Relaxed structures: In3Al2P4As

Films of In3Al2P4As were cut with (010) or (100) faces. Each has the bulk's composition, and bare surfaces. Indices refer to the conventional cell of the ordered crystal (Imm2). On the tetragonal axes of the simpler crystal in which P and As aren't told apart, (010) is of the type {100} and (100) is of the type {100}. The in-plane lattice was held at the bulk's, and all atoms relaxed.

In3Al2P4As (Imm2), relaxed in HSE06:
{"group": "Imm2", "cell": {"a": 4.069, "b": 4.079, "c": 28.865}, "sites": [["Al", "2a", 0, 0, 0.6042], ["Al", "2a", 0, 0, 0.7985], ["As", "2b", 0, 0.5, 0.5566], ["In", "2a", 0, 0, 0.0002], ["In", "2a", 0, 0, 0.2015], ["In", "2a", 0, 0, 0.3955], ["P", "2b", 0, 0.5, 0.1486], ["P", "2b", 0, 0.5, 0.3427], ["P", "2b", 0, 0.5, 0.7544], ["P", "2b", 0, 0.5, 0.9479]]}

The (010) surface of In3Al2P4As (Imm2), 8.1 Å film, relaxed in HSE06:
40
Lattice="28.8651 0 0 0 4.0689 0 0 0 19.1058" pbc="T T F"
P 1.442 0 6.201
As 12.79 0 6.17
P 7.027 0 6.317
P 19.077 0 6.313
P 24.589 0 6.351
In 2.716 2.034 6.902
In 8.324 2.034 6.928
In 14.147 2.034 6.95
Al 20.053 2.034 7.03
Al 25.61 2.034 7.011
Al 11.589 0 8.319
In 0.137 0 8.39
Al 5.901 0 8.387
In 17.582 0 8.388
In 23.209 0 8.501
P 10.296 2.034 8.48
P 4.611 2.034 8.552
P 16.063 2.034 8.566
P 21.681 2.034 8.705
As 27.374 2.034 8.673
P 7.249 0 10.4
As 12.942 0 10.433
P 1.63 0 10.539
P 19.044 0 10.554
P 24.729 0 10.626
In 8.776 2.034 10.605
In 3.149 2.034 10.718
In 14.57 2.034 10.716
Al 20.334 2.034 10.719
Al 26.022 2.034 10.787
Al 5.621 0 12.076
Al 11.177 0 12.095
In 17.149 0 12.204
In 22.756 0 12.177
In 28.58 0 12.156
P 4.644 2.034 12.793
P 10.157 2.034 12.755
P 21.459 2.034 12.788
P 15.875 2.034 12.905
As 27.222 2.034 12.936

The (010) surface of In3Al2P4As (Imm2), 8.1 Å film, relaxed in r2SCAN:
40
Lattice="28.8906 0 0 0 4.0702 0 0 0 19.1058" pbc="T T F"
P 1.44 0 6.196
As 12.794 0 6.179
P 7.032 0 6.321
P 19.095 0 6.305
P 24.614 0 6.346
In 2.717 2.035 6.902
In 8.334 2.035 6.929
In 14.157 2.035 6.948
Al 20.073 2.035 7.014
Al 25.635 2.035 6.998
Al 11.6 0 8.329
In 0.138 0 8.39
Al 5.907 0 8.392
In 17.601 0 8.384
In 23.228 0 8.496
P 10.309 2.035 8.484
P 4.618 2.035 8.552
P 16.078 2.035 8.563
P 21.695 2.035 8.695
As 27.396 2.035 8.662
P 7.25 0 10.411
As 12.95 0 10.444
P 1.633 0 10.543
P 19.063 0 10.554
P 24.754 0 10.622
In 8.783 2.035 10.609
In 3.156 2.035 10.721
In 14.583 2.035 10.715
Al 20.352 2.035 10.714
Al 26.046 2.035 10.777
Al 5.627 0 12.092
Al 11.189 0 12.107
In 17.162 0 12.203
In 22.779 0 12.177
In 28.603 0 12.158
P 4.65 2.035 12.8
P 10.169 2.035 12.76
P 21.477 2.035 12.785
P 15.885 2.035 12.91
As 27.239 2.035 12.927

The (100) surface of In3Al2P4As (Imm2), 8.1 Å film, relaxed in HSE06:
40
Lattice="4.0794 0 0 0 28.8651 0 0 0 19.0903" pbc="T T F"
P 0 10.203 6.249
P 0 16.066 6.216
As 0 27.117 6.2
P 0 4.505 6.278
P 0 21.5 6.418
In 2.04 3.231 6.924
In 2.04 8.912 6.866
In 2.04 14.764 6.853
Al 2.04 20.501 7.11
Al 2.04 26.08 7.065
Al 0 5.68 8.321
Al 0 11.347 8.306
P 2.04 6.968 8.446
In 0 28.654 8.361
P 2.04 1.309 8.531
As 2.04 12.742 8.48
In 0 17.295 8.451
In 0 22.933 8.531
P 2.04 18.816 8.727
P 2.04 24.46 8.751
P 0 10.028 10.34
P 0 4.383 10.363
In 2.04 2.862 10.639
In 2.04 8.5 10.559
P 0 15.742 10.559
P 0 21.4 10.644
As 0 27.175 10.61
In 2.04 14.221 10.73
Al 2.04 20.113 10.77
Al 2.04 25.779 10.784
Al 0 6.068 11.98
Al 0 11.648 12.026
In 0 0.331 12.237
In 0 17.664 12.166
In 0 23.345 12.224
P 2.04 7.068 12.673
P 2.04 18.938 12.812
P 2.04 24.636 12.841
P 2.04 1.634 12.874
As 2.04 12.684 12.89

The (100) surface of In3Al2P4As (Imm2), 8.1 Å film, relaxed in PBEsol:
40
Lattice="4.0705 0 0 0 28.7427 0 0 0 19.0903" pbc="T T F"
P 0 15.987 6.203
As 0 27.036 6.178
P 0 4.507 6.293
P 0 10.151 6.259
P 0 21.42 6.377
In 2.035 8.872 6.921
In 2.035 14.696 6.884
In 2.035 3.239 6.97
Al 2.035 20.424 7.1
Al 2.035 26 7.063
Al 0 11.279 8.325
Al 0 5.648 8.355
In 0 17.205 8.437
In 0 28.528 8.36
P 2.035 1.299 8.549
P 2.035 6.928 8.495
As 2.035 12.672 8.501
In 0 22.833 8.498
P 2.035 18.722 8.704
P 2.035 24.354 8.728
P 0 4.35 10.387
P 0 9.982 10.363
P 0 15.67 10.541
In 2.035 8.462 10.592
P 0 21.3 10.596
As 0 27.043 10.589
In 2.035 2.834 10.653
In 2.035 14.157 10.73
Al 2.035 20.019 10.735
Al 2.035 25.65 10.766
Al 0 6.053 11.99
Al 0 11.628 12.027
In 0 17.61 12.12
In 0 0.325 12.206
In 0 23.243 12.169
P 2.035 7.049 12.713
P 2.035 18.878 12.797
P 2.035 24.522 12.831
P 2.035 1.615 12.887
As 2.035 12.665 12.912

The (100) surface of In3Al2P4As (Imm2), 8.1 Å film, relaxed in r2SCAN:
40
Lattice="4.0808 0 0 0 28.8906 0 0 0 19.0903" pbc="T T F"
P 0 16.078 6.208
As 0 27.145 6.195
P 0 4.519 6.29
P 0 10.212 6.259
P 0 21.517 6.404
In 2.04 3.238 6.928
In 2.04 8.916 6.874
In 2.04 14.773 6.853
Al 2.04 26.106 7.043
Al 2.04 20.517 7.087
Al 0 5.686 8.337
Al 0 11.356 8.316
In 0 17.306 8.445
In 0 28.674 8.362
P 2.04 1.308 8.532
P 2.04 6.972 8.46
As 2.04 12.748 8.48
In 0 22.955 8.518
P 2.04 18.835 8.709
P 2.04 24.49 8.733
P 0 4.389 10.381
P 0 10.045 10.357
In 2.04 2.861 10.645
In 2.04 8.51 10.573
P 0 15.753 10.558
P 0 21.417 10.631
As 0 27.193 10.611
In 2.04 14.229 10.728
Al 2.04 20.132 10.753
Al 2.04 25.802 10.774
Al 0 6.071 12.003
Al 0 11.661 12.047
In 0 0.328 12.237
In 0 17.683 12.162
In 0 23.362 12.217
P 2.04 7.071 12.687
P 2.04 18.965 12.8
P 2.04 24.657 12.831
P 2.04 1.632 12.883
As 2.04 12.7 12.896
